Relaxed structures: Ni2AgCuIn2

Films of Ni2AgCuIn2 with (11-20) faces were cut to different thicknesses. Each has the bulk's composition, and bare surfaces. The in-plane lattice was held at the bulk's, and all atoms relaxed.

Ni2AgCuIn2 (P3m1), relaxed in r2SCAN (VASP):
{"group": "P3m1", "cell": {"a": 4.363, "c": 5.5}, "sites": [["Ag", "1c", "2/3", "1/3", 0.8429], ["Cu", "1a", 0, 0, 0.0247], ["In", "1b", "1/3", "2/3", 0.6605], ["In", "1c", "2/3", "1/3", 0.3226], ["Ni", "1a", 0, 0, 0.489], ["Ni", "1b", "1/3", "2/3", 0.1604]]}

Ni2AgCuIn2 (P3m1), relaxed in LDA (SIESTA):
{"group": "P3m1", "cell": {"a": 4.301, "c": 5.425}, "sites": [["Ag", "1c", "2/3", "1/3", 0.8447], ["Cu", "1a", 0, 0, 0.0219], ["In", "1b", "1/3", "2/3", 0.6608], ["In", "1c", "2/3", "1/3", 0.3247], ["Ni", "1a", 0, 0, 0.4894], ["Ni", "1b", "1/3", "2/3", 0.1586]]}

The (11-20) surface of Ni2AgCuIn2 (P3m1), 4.3 Å film, relaxed in r2SCAN (VASP):
12
Lattice="5.4998 0 0 0 7.5566 0 0 0 15.1689" pbc="T T F"
Ag 1.845 4.855 6.143
In 5.131 6.799 6.209
In 1.164 1.933 6.358
Cu 4.61 3.969 6.489
Ni 3.867 1.698 6.971
Ni 2.632 7.195 7.043
Ni 2.632 3.416 8.125
Ni 3.867 5.476 8.198
Cu 4.61 0.19 8.68
In 1.164 5.711 8.811
Ag 1.845 1.077 9.026
In 5.131 3.021 8.96

The (11-20) surface of Ni2AgCuIn2 (P3m1), 4.3 Å film, relaxed in PBEsol (VASP):
12
Lattice="5.4555 0 0 0 7.5135 0 0 0 15.1689" pbc="T T F"
Ag 1.824 4.809 6.173
In 5.113 6.766 6.23
In 1.16 1.938 6.353
Cu 4.557 3.952 6.485
Ni 3.838 1.687 6.967
Ni 2.602 7.145 7.017
Ni 2.602 3.389 8.151
Ni 3.838 5.444 8.202
Cu 4.557 0.196 8.684
In 1.16 5.694 8.815
In 5.113 3.009 8.939
Ag 1.824 1.052 8.996

The (11-20) surface of Ni2AgCuIn2 (P3m1), 4.3 Å film, relaxed in LDA (SIESTA):
12
Lattice="5.4251 0 0 0 7.4501 0 0 0 15.1689" pbc="T T F"
Ag 1.851 4.764 6.193
In 5.108 6.698 6.19
In 1.118 1.92 6.351
Cu 4.515 3.917 6.515
Ni 3.785 1.687 6.987
Ni 2.612 7.09 7.011
Ni 2.612 3.365 8.157
Ni 3.785 5.412 8.182
Cu 4.515 0.191 8.654
In 1.118 5.645 8.818
Ag 1.851 1.039 8.976
In 5.108 2.973 8.978

The (11-20) surface of Ni2AgCuIn2 (P3m1), 6.5 Å film, relaxed in r2SCAN (VASP):
18
Lattice="5.4998 0 0 0 7.5566 0 0 0 17.3378" pbc="T T F"
In 1.985 1.59 6.036
In 3.784 6.288 6.388
Ag 1.014 6.542 6.353
Ni 4.784 1.162 6.622
Cu 5.376 3.721 6.779
Ni 2.784 3.899 6.841
Ag 1.021 2.08 8.669
In 3.776 2.331 8.669
In 1.371 5.032 8.669
Ni 4.156 5.003 8.669
Cu 5.252 7.318 8.669
Ni 2.714 7.397 8.669
Ni 2.784 3.899 10.497
Cu 5.376 3.721 10.558
Ni 4.784 1.162 10.716
In 3.784 6.288 10.95
Ag 1.014 6.542 10.985
In 1.985 1.59 11.301

The (11-20) surface of Ni2AgCuIn2 (P3m1), 6.5 Å film, relaxed in PBEsol (VASP):
18
Lattice="5.4555 0 0 0 7.5135 0 0 0 17.3378" pbc="T T F"
In 1.987 1.542 6.083
In 3.753 6.253 6.394
Ag 1.004 6.466 6.357
Ni 4.759 1.155 6.645
Cu 5.336 3.714 6.777
Ni 2.729 3.881 6.841
Ag 1.014 2.098 8.669
In 3.751 2.347 8.669
In 1.349 5.013 8.669
Ni 4.108 4.992 8.669
Cu 5.236 7.284 8.669
Ni 2.687 7.378 8.669
Ni 2.729 3.881 10.497
Cu 5.336 3.714 10.561
Ni 4.759 1.155 10.693
In 3.753 6.253 10.944
Ag 1.004 6.466 10.981
In 1.987 1.542 11.255

The (11-20) surface of Ni2AgCuIn2 (P3m1), 6.5 Å film, relaxed in LDA (SIESTA):
18
Lattice="5.4251 0 0 0 7.4501 0 0 0 17.3378" pbc="T T F"
In 1.973 1.541 6.077
In 3.724 6.197 6.372
Ag 0.991 6.414 6.39
Ni 4.728 1.143 6.673
Cu 5.294 3.674 6.784
Ni 2.725 3.85 6.861
Ag 1.014 2.067 8.669
In 3.726 2.329 8.669
In 1.342 4.956 8.669
Ni 4.102 4.969 8.669
Cu 5.213 7.232 8.669
Ni 2.694 7.31 8.669
Ni 2.725 3.85 10.477
Cu 5.294 3.674 10.554
Ni 4.728 1.143 10.664
Ag 0.991 6.414 10.948
In 3.724 6.197 10.966
In 1.973 1.541 11.261

The (11-20) surface of Ni2AgCuIn2 (P3m1), 8.7 Å film, relaxed in r2SCAN (VASP):
24
Lattice="5.4998 0 0 0 7.5566 0 0 0 19.5067" pbc="T T F"
In 1.972 1.863 5.594
Ni 4.643 1.471 6.274
Cu 5.49 3.784 6.647
In 3.784 6.48 6.592
Ag 1.007 7.05 6.66
Ni 3.051 3.838 6.755
Ag 1.047 1.977 8.335
In 1.486 4.924 8.531
In 3.797 2.14 8.583
Ni 4.268 4.84 8.624
Cu 5.297 7.225 9.023
Ni 2.66 7.303 9
Cu 5.297 3.447 10.484
Ni 2.66 3.525 10.506
Ni 4.268 1.062 10.882
In 3.797 5.918 10.924
In 1.486 1.146 10.975
Ag 1.047 5.755 11.172
Ni 3.051 0.059 12.751
Ag 1.007 3.272 12.846
Cu 5.49 0.006 12.859
In 3.784 2.702 12.914
Ni 4.643 5.25 13.232
In 1.972 5.642 13.912

The (11-20) surface of Ni2AgCuIn2 (P3m1), 8.7 Å film, relaxed in PBEsol (VASP):
24
Lattice="5.4555 0 0 0 7.5135 0 0 0 19.5067" pbc="T T F"
In 1.991 1.793 5.647
Ni 4.649 1.444 6.322
In 3.749 6.441 6.59
Cu 5.447 3.785 6.657
Ag 0.996 6.957 6.677
Ni 2.996 3.822 6.766
Ag 1.04 1.986 8.336
In 3.766 2.156 8.596
Ni 4.219 4.829 8.628
In 1.462 4.895 8.561
Cu 5.246 7.21 9.008
Ni 2.626 7.276 8.984
Ni 2.626 3.52 10.523
Cu 5.246 3.454 10.498
In 1.462 1.138 10.946
Ni 4.219 1.072 10.879
In 3.766 5.913 10.91
Ag 1.04 5.743 11.171
Ni 2.996 0.066 12.741
Cu 5.447 0.028 12.85
Ag 0.996 3.2 12.829
In 3.749 2.684 12.916
Ni 4.649 5.2 13.185
In 1.991 5.55 13.859

The (11-20) surface of Ni2AgCuIn2 (P3m1), 8.7 Å film, relaxed in LDA (SIESTA):
24
Lattice="5.4251 0 0 0 7.4501 0 0 0 19.5067" pbc="T T F"
In 2.003 1.762 5.66
Ni 4.633 1.43 6.362
In 3.717 6.382 6.581
Cu 5.389 3.757 6.682
Ag 0.979 6.885 6.718
Ni 2.968 3.779 6.811
Ag 1.057 1.984 8.324
In 3.765 2.134 8.616
Ni 4.192 4.8 8.618
In 1.439 4.851 8.587
Ni 2.622 7.209 8.983
Cu 5.21 7.179 9.009
Ni 2.622 3.484 10.524
Cu 5.21 3.454 10.498
In 1.439 1.126 10.92
Ni 4.192 1.075 10.889
In 3.765 5.859 10.891
Ag 1.057 5.709 11.183
Ni 2.968 0.054 12.696
Cu 5.389 0.032 12.825
Ag 0.979 3.16 12.789
In 3.717 2.657 12.926
Ni 4.633 5.155 13.145
In 2.003 5.487 13.847
